Relaxed structures: Hg4STe3

In Hg4STe3, every Hg atom was replaced by Zn or Cd. Each began in the structure of Hg4STe3, and the atoms and the lattice relaxed within its symmetry.

Hg4STe3 (Pmm2), relaxed in PBEsol+D3 (SIESTA):
{"group": "Pmm2", "cell": {"a": 4.472, "b": 8.974, "c": 6.238}, "sites": [["Hg", "1c", 0.5, 0, 0.4825], ["Hg", "1d", 0.5, 0.5, 0.5458], ["Hg", "2g", 0, 0.2686, 0.9838], ["S", "1b", 0, 0.5, 0.7488], ["Te", "1a", 0, 0, 0.7523], ["Te", "2h", 0.5, 0.2632, 0.2515]]}

Zn4STe3 (Pmm2), relaxed in PBEsol (VASP):
{"group": "Pmm2", "cell": {"a": 4.174, "b": 8.367, "c": 5.853}, "sites": [["S", "1b", 0, 0.5, 0.7486], ["Te", "1a", 0, 0, 0.7532], ["Te", "2h", 0.5, 0.262, 0.2507], ["Zn", "1c", 0.5, 0, 0.4877], ["Zn", "1d", 0.5, 0.5, 0.5411], ["Zn", "2g", 0, 0.2731, 0.984]]}

Zn4STe3 (Pmm2), relaxed in PBEsol+D3 (SIESTA):
{"group": "Pmm2", "cell": {"a": 4.179, "b": 8.381, "c": 5.829}, "sites": [["S", "1b", 0, 0.5, 0.7463], ["Te", "1a", 0, 0, 0.7549], ["Te", "2h", 0.5, 0.2638, 0.251], ["Zn", "1c", 0.5, 0, 0.4856], ["Zn", "1d", 0.5, 0.5, 0.5472], ["Zn", "2g", 0, 0.2752, 0.982]]}

Cd4STe3 (Pmm2), relaxed in PBEsol+D3 (SIESTA):
{"group": "Pmm2", "cell": {"a": 4.451, "b": 8.934, "c": 6.2}, "sites": [["Cd", "1c", 0.5, 0, 0.4853], ["Cd", "1d", 0.5, 0.5, 0.5434], ["Cd", "2g", 0, 0.2708, 0.984], ["S", "1b", 0, 0.5, 0.7466], ["Te", "1a", 0, 0, 0.7545], ["Te", "2h", 0.5, 0.2631, 0.2511]]}

Cd4STe3 (Pmm2), held on the lattice of Hg4STe3, relaxed in PBEsol (VASP):
{"group": "Pmm2", "cell": {"a": 4.504, "b": 9.029, "c": 6.322}, "sites": [["Cd", "1c", 0.5, 0, 0.4873], ["Cd", "1d", 0.5, 0.5, 0.5394], ["Cd", "2g", 0, 0.2698, 0.9852], ["S", "1b", 0, 0.5, 0.7484], ["Te", "1a", 0, 0, 0.7529], ["Te", "2h", 0.5, 0.2619, 0.2508]]}

Cd4STe3 (Pmm2), held on the lattice of Hg4STe3, relaxed in PBEsol+D3 (SIESTA):
{"group": "Pmm2", "cell": {"a": 4.47, "b": 8.974, "c": 6.24}, "sites": [["Cd", "1c", 0.5, 0, 0.4865], ["Cd", "1d", 0.5, 0.5, 0.5421], ["Cd", "2g", 0, 0.2712, 0.984], ["S", "1b", 0, 0.5, 0.7464], ["Te", "1a", 0, 0, 0.7551], ["Te", "2h", 0.5, 0.2627, 0.251]]}
